Relaxed structures: TaW2MoN4

One point defect at a time was put into TaW2MoN4: W-on-Mo antisite; Mo-on-W antisite (site 1 of 2). The perfect cell has 32 atoms. Its lattice was held, and the atoms relaxed.

A neutral W-on-Mo antisite in TaW2MoN4 (P3m1), 32-atom cell, relaxed in PBE:
{"group": "P3m1", "cell": {"a": 5.739, "c": 11.632}, "sites": [["Mo", "3d", 0.0012, 0.5006, 0.7482], ["N", "1b", "1/3", "2/3", 0.6261], ["N", "1b", "1/3", "2/3", 0.8688], ["N", "1c", "2/3", "1/3", 0.1338], ["N", "1c", "2/3", "1/3", 0.3695], ["N", "3d", 0.1668, 0.3335, 0.3701], ["N", "3d", 0.1668, 0.3336, 0.1337], ["N", "3d", 0.3308, 0.1654, 0.6283], ["N", "3d", 0.331, 0.1655, 0.8672], ["Ta", "1a", 0, 0, 0.9999], ["Ta", "3d", 0.0002, 0.5001, 0.9987], ["W", "1a", 0, 0, 0.252], ["W", "1a", 0, 0, 0.501], ["W", "1a", 0, 0, 0.7485], ["W", "3d", 0.5001, 0.0002, 0.252], ["W", "3d", 0.5004, 0.0009, 0.502]]}

A neutral Mo-on-W antisite (site 1 of 2) in TaW2MoN4 (P3m1), 32-atom cell, relaxed in PBE:
{"group": "P3m1", "cell": {"a": 5.739, "c": 11.632}, "sites": [["Mo", "1a", 0, 0, 0.2522], ["Mo", "1a", 0, 0, 0.7483], ["Mo", "3d", 0.5002, 0.0004, 0.7483], ["N", "1b", "1/3", "2/3", 0.6268], ["N", "1b", "1/3", "2/3", 0.8681], ["N", "1c", "2/3", "1/3", 0.1343], ["N", "1c", "2/3", "1/3", 0.369], ["N", "3d", 0.1678, 0.3357, 0.1329], ["N", "3d", 0.1679, 0.3358, 0.3709], ["N", "3d", 0.333, 0.1665, 0.6274], ["N", "3d", 0.3331, 0.1665, 0.8681], ["Ta", "1a", 0, 0, 0.9998], ["Ta", "3d", 0.0003, 0.5002, 0.9988], ["W", "1a", 0, 0, 0.5011], ["W", "3d", 0.0011, 0.5005, 0.2519], ["W", "3d", 0.5002, 0.0003, 0.5019]]}
